Relaxed structures: NbMoC2

In NbMoC2, every Nb atom was replaced by Cr, Ta or W. Each began in the structure of NbMoC2, and the atoms and the lattice relaxed within its symmetry.

NbMoC2 (P-6m2), relaxed in LDA (VASP):
{"group": "P-6m2", "cell": {"a": 2.947, "c": 5.669}, "sites": [["C", "2i", "2/3", "1/3", 0.237], ["Mo", "1a", 0, 0, 0], ["Nb", "1b", 0, 0, 0.5]]}

NbMoC2 (P-6m2), relaxed in HSE06 (our DFT code):
{"group": "P-6m2", "cell": {"a": 2.957, "c": 5.657}, "sites": [["C", "2i", "2/3", "1/3", 0.2386], ["Mo", "1a", 0, 0, 0], ["Nb", "1b", 0, 0, 0.5]]}

NbMoC2 (P-6m2), relaxed in HSEsol (our DFT code):
{"group": "P-6m2", "cell": {"a": 2.941, "c": 5.636}, "sites": [["C", "2i", "2/3", "1/3", 0.2386], ["Mo", "1a", 0, 0, 0], ["Nb", "1b", 0, 0, 0.5]]}

CrMoC2 (P-6m2), relaxed in r2SCAN (our DFT code):
{"group": "P-6m2", "cell": {"a": 2.824, "c": 5.404}, "sites": [["C", "2i", "2/3", "1/3", 0.2666], ["Cr", "1b", 0, 0, 0.5], ["Mo", "1a", 0, 0, 0]]}

CrMoC2 (P-6m2), relaxed in PBEsol (our DFT code):
{"group": "P-6m2", "cell": {"a": 2.804, "c": 5.387}, "sites": [["C", "2i", "2/3", "1/3", 0.2665], ["Cr", "1b", 0, 0, 0.5], ["Mo", "1a", 0, 0, 0]]}

CrMoC2 (P-6m2), relaxed in LDA (VASP):
{"group": "P-6m2", "cell": {"a": 2.793, "c": 5.364}, "sites": [["C", "2i", "2/3", "1/3", 0.2662], ["Cr", "1b", 0, 0, 0.5], ["Mo", "1a", 0, 0, 0]]}

CrMoC2 (P-6m2), relaxed in HSE06 (our DFT code):
{"group": "P-6m2", "cell": {"a": 2.798, "c": 5.364}, "sites": [["C", "2i", "2/3", "1/3", 0.2682], ["Cr", "1b", 0, 0, 0.5], ["Mo", "1a", 0, 0, 0]]}

CrMoC2 (P-6m2), relaxed in HSEsol (our DFT code):
{"group": "P-6m2", "cell": {"a": 2.782, "c": 5.341}, "sites": [["C", "2i", "2/3", "1/3", 0.2687], ["Cr", "1b", 0, 0, 0.5], ["Mo", "1a", 0, 0, 0]]}

TaMoC2 (P-6m2), relaxed in HSE06 (our DFT code):
{"group": "P-6m2", "cell": {"a": 2.958, "c": 5.661}, "sites": [["C", "2i", "2/3", "1/3", 0.2392], ["Mo", "1a", 0, 0, 0], ["Ta", "1b", 0, 0, 0.5]]}

TaMoC2 (P-6m2), relaxed in HSEsol (our DFT code):
{"group": "P-6m2", "cell": {"a": 2.942, "c": 5.639}, "sites": [["C", "2i", "2/3", "1/3", 0.2392], ["Mo", "1a", 0, 0, 0], ["Ta", "1b", 0, 0, 0.5]]}

MoWC2 (P-6m2), relaxed in r2SCAN (our DFT code):
{"group": "P-6m2", "cell": {"a": 2.911, "c": 5.656}, "sites": [["C", "2i", "2/3", "1/3", 0.2501], ["Mo", "1a", 0, 0, 0], ["W", "1b", 0, 0, 0.5]]}

MoWC2 (P-6m2), relaxed in LDA (VASP):
{"group": "P-6m2", "cell": {"a": 2.884, "c": 5.616}, "sites": [["C", "2i", "2/3", "1/3", 0.2489], ["Mo", "1a", 0, 0, 0], ["W", "1b", 0, 0, 0.5]]}

MoWC2 (P-6m2), relaxed in HSE06 (our DFT code):
{"group": "P-6m2", "cell": {"a": 2.894, "c": 5.627}, "sites": [["C", "2i", "2/3", "1/3", 0.249], ["Mo", "1a", 0, 0, 0], ["W", "1b", 0, 0, 0.5]]}

MoWC2 (P-6m2), relaxed in HSEsol (our DFT code):
{"group": "P-6m2", "cell": {"a": 2.88, "c": 5.604}, "sites": [["C", "2i", "2/3", "1/3", 0.249], ["Mo", "1a", 0, 0, 0], ["W", "1b", 0, 0, 0.5]]}

MoWC2 (P-6m2), held on the lattice of NbMoC2, relaxed in r2SCAN (our DFT code):
{"group": "P-6m2", "cell": {"a": 2.978, "c": 5.694}, "sites": [["C", "2i", "2/3", "1/3", 0.2506], ["Mo", "1a", 0, 0, 0], ["W", "1b", 0, 0, 0.5]]}

MoWC2 (P-6m2), held on the lattice of NbMoC2, relaxed in PBEsol (our DFT code):
{"group": "P-6m2", "cell": {"a": 2.953, "c": 5.674}, "sites": [["C", "2i", "2/3", "1/3", 0.25], ["Mo", "1a", 0, 0, 0], ["W", "1b", 0, 0, 0.5]]}

MoWC2 (P-6m2), held on the lattice of NbMoC2, relaxed in LDA (VASP):
{"group": "P-6m2", "cell": {"a": 2.947, "c": 5.669}, "sites": [["C", "2i", "2/3", "1/3", 0.2495], ["Mo", "1a", 0, 0, 0], ["W", "1b", 0, 0, 0.5]]}

MoWC2 (P-6m2), held on the lattice of NbMoC2, relaxed in HSE06 (our DFT code):
{"group": "P-6m2", "cell": {"a": 2.957, "c": 5.656}, "sites": [["C", "2i", "2/3", "1/3", 0.2494], ["Mo", "1a", 0, 0, 0], ["W", "1b", 0, 0, 0.5]]}

MoWC2 (P-6m2), held on the lattice of NbMoC2, relaxed in HSEsol (our DFT code):
{"group": "P-6m2", "cell": {"a": 2.941, "c": 5.635}, "sites": [["C", "2i", "2/3", "1/3", 0.2494], ["Mo", "1a", 0, 0, 0], ["W", "1b", 0, 0, 0.5]]}
